Relaxed structures: Al8As7Sb

In Al8As7Sb, one Al atom in 16 (site 5 of 8) was replaced by Ge, In or Pb. All runs used one cell of 32 atoms, in which the atoms and the lattice relaxed.

Al8As7Sb (Cm), relaxed in HSE06:
{"group": "Cm", "cell": {"a": 13.464, "b": 4.061, "c": 14.07, "beta": 100.04}, "sites": [["Al", "2a", 0.001, 0, 0.5001], ["Al", "2a", 0.0035, 0.5, 0.2525], ["Al", "2a", 0.2497, 0, 0.8641], ["Al", "2a", 0.2499, 0.5, 0.6222], ["Al", "2a", 0.2524, 0, 0.3787], ["Al", "2a", 0.2561, 0.5, 0.1372], ["Al", "2a", 0.4883, 0.5, 0.9981], ["Al", "2a", 0.4991, 0, 0.7473], ["As", "2a", 0.1853, 0.5, 0.7748], ["As", "2a", 0.1878, 0, 0.5315], ["As", "2a", 0.1897, 0.5, 0.2885], ["As", "2a", 0.4342, 0, 0.9019], ["As", "2a", 0.4367, 0.5, 0.6548], ["As", "2a", 0.4392, 0, 0.4073], ["As", "2a", 0.4408, 0.5, 0.1604], ["Sb", "2a", 0.1864, 0, 0.0306]]}

Ge substituting for Al (site 5 of 8) in Al8As7Sb (Cm), 1 in 16, relaxed in r2SCAN:
32
Lattice="-6.7402 2.0399 0.006 -0.0013 8.1553 0.0009 -4.2768 -2.0396 -13.8573" pbc="T T T"
Sb -8.581 -0.002 -13.421
Sb -8.584 4.079 -13.433
Al -7.902 2.044 -11.955
Al -7.904 6.111 -11.949
As -5.468 2.043 -11.659
As -5.475 6.109 -11.618
Al -4.857 0.013 -10.383
Al -4.843 4.062 -10.369
As -9.186 2.044 -9.865
As -9.164 6.116 -9.845
Al -8.56 4.066 -8.607
Al -8.555 8.17 -8.617
As -6.112 0.088 -8.248
As -6.114 3.991 -8.242
Ge -5.515 6.117 -6.953
Al -5.484 2.039 -6.902
As -3.047 2.037 -6.485
As -3.002 6.116 -6.476
Al -2.434 0.007 -5.223
Al -2.447 4.069 -5.22
As -6.737 2.042 -4.772
As -6.763 6.115 -4.72
Al -6.123 4.067 -3.481
Al -6.127 8.167 -3.487
As -3.686 4.076 -3.107
As -3.687 8.156 -3.115
Al -3.039 2.036 -1.876
Al -3.036 6.119 -1.881
As -0.648 2.031 -1.355
As -0.645 6.127 -1.36
Al -0.156 4.079 -0.049
Al -0.16 8.155 -0.013

Ge substituting for Al (site 5 of 8) in Al8As7Sb (Cm), 1 in 16, relaxed in PBEsol (doubtful: it relaxed to a cell whose proportions differ from the given one's by over 8%):
32
Lattice="-6.722 2.0305 0.0011 0.0069 8.1448 -0.0074 -4.2744 -2.0273 -13.8357" pbc="T T T"
Sb -8.566 0.003 -13.404
Sb -8.567 4.078 -13.419
Al -7.887 2.046 -11.941
Al -7.883 6.108 -11.941
As -5.457 2.047 -11.641
As -5.456 6.107 -11.61
Al -4.848 0.018 -10.371
Al -4.828 4.065 -10.36
As -9.164 2.042 -9.851
As -9.138 6.108 -9.837
Al -8.537 4.063 -8.599
Al -8.535 8.159 -8.613
As -6.097 0.076 -8.227
As -6.092 3.995 -8.226
Ge -5.501 6.109 -6.957
Al -5.471 2.035 -6.888
As -3.041 2.037 -6.477
As -3.016 6.114 -6.471
Al -2.437 0.013 -5.212
Al -2.445 4.066 -5.22
As -6.726 2.035 -4.769
As -6.733 6.103 -4.745
Al -6.103 4.059 -3.488
Al -6.103 8.154 -3.499
As -3.671 4.073 -3.105
As -3.673 8.146 -3.115
Al -3.029 2.034 -1.875
Al -3.023 6.113 -1.884
As -0.64 2.03 -1.36
As -0.634 6.116 -1.369
Al -0.155 4.075 -0.054
Al -0.152 8.145 -0.027

Ge substituting for Al (site 5 of 8) in Al8As7Sb (Cm), 1 in 16, relaxed in HSE06:
32
Lattice="-6.7405 2.0398 -0.0001 -0.0018 8.1535 -0.0027 -4.2876 -2.0328 -13.8771" pbc="T T T"
Sb -8.596 4.084 -13.458
Sb -8.589 0.003 -13.445
Al -7.915 2.049 -11.981
Al -7.916 6.115 -11.976
As -5.481 2.054 -11.684
As -5.485 6.115 -11.639
Al -4.872 0.025 -10.404
Al -4.853 4.067 -10.385
As -9.199 2.046 -9.89
As -9.173 6.117 -9.869
Al -8.567 4.067 -8.628
Al -8.566 8.174 -8.64
As -6.123 0.099 -8.265
As -6.119 4.002 -8.253
Ge -5.522 6.128 -6.967
Al -5.491 2.046 -6.915
As -3.052 2.035 -6.497
As -3.015 6.112 -6.49
Al -2.438 0.006 -5.232
Al -2.447 4.065 -5.232
As -6.741 2.041 -4.783
As -6.762 6.112 -4.734
Al -6.123 4.065 -3.489
Al -6.129 8.166 -3.499
As -3.683 4.075 -3.115
As -3.689 8.154 -3.124
Al -3.037 2.035 -1.879
Al -3.038 6.118 -1.886
As -0.644 2.029 -1.354
As -0.645 6.126 -1.365
Al -0.155 4.081 -0.053
Al -0.157 8.152 -0.013

In substituting for Al (site 5 of 8) in Al8As7Sb (Cm), 1 in 16, relaxed in r2SCAN:
32
Lattice="-6.7574 2.0391 0.0026 0.0002 8.157 -0.0003 -4.2947 -2.0389 -13.8964" pbc="T T T"
Sb -8.618 -0.003 -13.465
Sb -8.617 4.082 -13.478
Al -7.935 2.044 -12.001
Al -7.941 6.114 -11.987
As -5.495 2.046 -11.712
As -5.507 6.112 -11.657
Al -4.876 0.018 -10.437
Al -4.871 4.062 -10.416
As -9.226 2.039 -9.913
As -9.208 6.117 -9.885
Al -8.569 8.172 -8.663
Al -8.602 4.063 -8.649
As -6.135 0.098 -8.321
As -6.159 3.982 -8.311
Al -5.507 2.041 -6.948
In -5.502 6.117 -6.94
As -3.06 2.04 -6.509
As -2.915 6.116 -6.482
Al -2.416 0.017 -5.235
Al -2.443 4.061 -5.216
As -6.736 2.05 -4.786
As -6.804 6.107 -4.654
Al -6.14 4.059 -3.459
Al -6.145 8.176 -3.48
As -3.7 4.077 -3.109
As -3.693 8.158 -3.133
Al -3.051 2.033 -1.881
Al -3.044 6.124 -1.888
As -0.652 6.135 -1.352
As -0.66 2.022 -1.34
Al -0.157 4.081 -0.052
Al -0.165 8.154 -0.002

In substituting for Al (site 5 of 8) in Al8As7Sb (Cm), 1 in 16, relaxed in PBEsol (doubtful: it relaxed to a cell whose proportions differ from the given one's by over 8%):
32
Lattice="-6.7488 2.0376 0.0034 -0.0001 8.1501 -0.0001 -4.2876 -2.0373 -13.8748" pbc="T T T"
Sb -8.605 4.079 -13.458
Sb -8.605 -0.003 -13.444
Al -7.923 2.042 -11.982
Al -7.931 6.108 -11.967
As -5.486 2.045 -11.694
As -5.5 6.106 -11.637
Al -4.868 0.018 -10.422
Al -4.862 4.058 -10.4
As -9.214 2.038 -9.895
As -9.196 6.112 -9.866
Al -8.589 4.06 -8.634
Al -8.557 8.165 -8.648
As -6.124 0.096 -8.306
As -6.149 3.981 -8.296
Al -5.499 2.04 -6.936
In -5.495 6.112 -6.929
As -3.056 2.038 -6.498
As -2.915 6.111 -6.471
Al -2.413 0.018 -5.227
Al -2.44 4.057 -5.209
As -6.727 2.049 -4.778
As -6.794 6.102 -4.649
Al -6.131 4.055 -3.453
Al -6.137 8.171 -3.476
As -3.695 4.074 -3.102
As -3.69 8.151 -3.128
Al -3.047 2.031 -1.878
Al -3.04 6.119 -1.885
As -0.648 6.131 -1.351
As -0.657 2.019 -1.338
Al -0.158 4.078 -0.055
Al -0.166 8.147 0

In substituting for Al (site 5 of 8) in Al8As7Sb (Cm), 1 in 16, relaxed in HSE06:
32
Lattice="-6.7606 2.0389 0.001 0.0004 8.1567 -0.0002 -4.3003 -2.039 -13.9102" pbc="T T T"
Sb -8.625 -0.004 -13.479
Sb -8.624 4.082 -13.492
Al -7.943 2.043 -12.017
Al -7.949 6.113 -12.003
As -5.502 2.046 -11.726
As -5.514 6.112 -11.671
Al -4.883 0.018 -10.449
Al -4.877 4.061 -10.427
As -9.234 2.039 -9.927
As -9.215 6.117 -9.898
Al -8.608 4.062 -8.66
Al -8.576 8.172 -8.673
As -6.14 0.096 -8.329
As -6.163 3.984 -8.319
Al -5.512 2.041 -6.956
In -5.507 6.117 -6.949
As -3.062 2.04 -6.516
As -2.922 6.116 -6.49
Al -2.418 0.017 -5.239
Al -2.445 4.061 -5.221
As -6.74 2.05 -4.791
As -6.806 6.107 -4.664
Al -6.143 4.059 -3.463
Al -6.149 8.176 -3.484
As -3.702 4.077 -3.11
As -3.695 8.158 -3.134
Al -3.053 2.033 -1.879
Al -3.046 6.123 -1.886
As -0.651 6.135 -1.352
As -0.659 2.022 -1.341
Al -0.154 4.081 -0.052
Al -0.162 8.154 -0.001

Pb substituting for Al (site 5 of 8) in Al8As7Sb (Cm), 1 in 16, spin-polarized, relaxed in r2SCAN:
32
Lattice="-6.7819 2.0476 0.0007 -0.0003 8.1895 -0.0035 -4.3124 -2.0412 -13.959" pbc="T T T"
Al -4.485 6.142 -13.936
Sb -8.658 4.108 -13.551
Sb -8.656 -0.002 -13.519
Al -7.973 2.064 -12.072
Al -7.981 6.137 -12.046
As -5.522 2.072 -11.823
As -5.545 6.134 -11.697
Al -4.909 0.05 -10.541
Al -4.886 4.061 -10.49
As -9.297 2.055 -9.991
As -9.243 6.145 -9.929
Al -8.659 4.063 -8.706
Al -8.608 8.232 -8.731
As -6.181 0.253 -8.453
As -6.216 3.871 -8.422
Al -5.509 2.057 -6.954
Pb -5.544 6.158 -7.005
As -3.055 2.047 -6.531
As -2.796 6.133 -6.49
Al -2.398 0.022 -5.244
Al -2.445 4.065 -5.207
As -6.74 2.066 -4.793
As -6.87 6.121 -4.542
Al -6.162 8.223 -3.474
Al -6.154 4.057 -3.429
As -3.713 4.089 -3.102
As -3.699 8.189 -3.15
Al -3.061 2.034 -1.878
Al -3.049 6.151 -1.895
As -0.654 6.179 -1.354
As -0.669 2.012 -1.326
Al -0.158 4.102 -0.089

Pb substituting for Al (site 5 of 8) in Al8As7Sb (Cm), 1 in 16, spin-polarized, relaxed in PBEsol (doubtful: it relaxed to a cell whose proportions differ from the given one's by over 8%):
32
Lattice="-6.7713 2.0458 0.0022 -0.001 8.1798 -0.0055 -4.3013 -2.035 -13.936" pbc="T T T"
Al -4.476 6.139 -13.908
Sb -8.638 0.002 -13.495
Sb -8.642 4.105 -13.531
Al -7.954 2.067 -12.048
Al -7.968 6.132 -12.026
As -5.506 2.076 -11.81
As -5.535 6.128 -11.673
Al -4.897 0.056 -10.531
Al -4.87 4.058 -10.473
As -9.28 2.056 -9.971
As -9.223 6.141 -9.908
Al -8.642 4.061 -8.689
Al -8.594 8.226 -8.715
As -6.165 0.257 -8.438
As -6.201 3.861 -8.407
Pb -5.543 6.152 -7.005
Al -5.493 2.056 -6.931
As -3.045 2.047 -6.519
As -2.807 6.128 -6.481
Al -2.396 0.025 -5.234
Al -2.444 4.063 -5.199
As -6.731 2.064 -4.783
As -6.853 6.113 -4.546
Al -6.151 8.215 -3.473
Al -6.142 4.052 -3.422
As -3.705 4.086 -3.094
As -3.695 8.181 -3.145
Al -3.057 2.032 -1.874
Al -3.042 6.147 -1.892
As -0.648 6.176 -1.357
As -0.667 2.006 -1.324
Al -0.159 4.099 -0.1
